TaRu2N3 (P-6m2)

TaRu2N3 was built from TaNb2N3 (P-6m2; itself made from NbN by substitution) by replacing Nb by Ru.

Structure relaxed by LDA in the program GPAW. Relaxed separately: the machine-learned potential PET-OMat-S.

Computing times, on virtual CPUs of a shared server
Method | k-points | One run
LDA (GPAW) | 15×15×5 | 3.6 min on 2 CPUs
rSCAN (VASP) | 15×15×5 | not given
PET-OMat-S | n/a | under 1 s on 1 CPU
One run is the wall time to compute the 6-atom cell from scratch, at fixed geometry with those k-points, plus any analysis of its bands, orbitals and charges, which differs between methods.

A machine-learned potential finds that this structure, once disturbed, distorts and gains at least 201 meV per atom. The density of states is a broadened average over interpolated bands, and can be 20% or more from the value at the Fermi level itself.

Hexagonal, P-6m2 (No. 187), with a = 2.898 Å, c = 8.255 Å
N 1c (1/3, 2/3, 0), 2h (1/3, 2/3, 0.346)
Ru 2i (2/3, 1/3, 0.153)
Ta 1f (2/3, 1/3, 1/2)

Formation energy (eV/atom): LDA gives −0.114, PET-OMat-S gives 0.148
Volume per atom (Å³): LDA gives 10.00, PET-OMat-S gives 10.63
Density of states at E_F (states/eV per atom): LDA gives 0.96

It has no band gap in LDA, and the states at the Fermi level are mainly Ru d.

At 0 K, PET-OMat-S finds it unstable, with imaginary vibration at the zone centre (down to 182i cm⁻¹).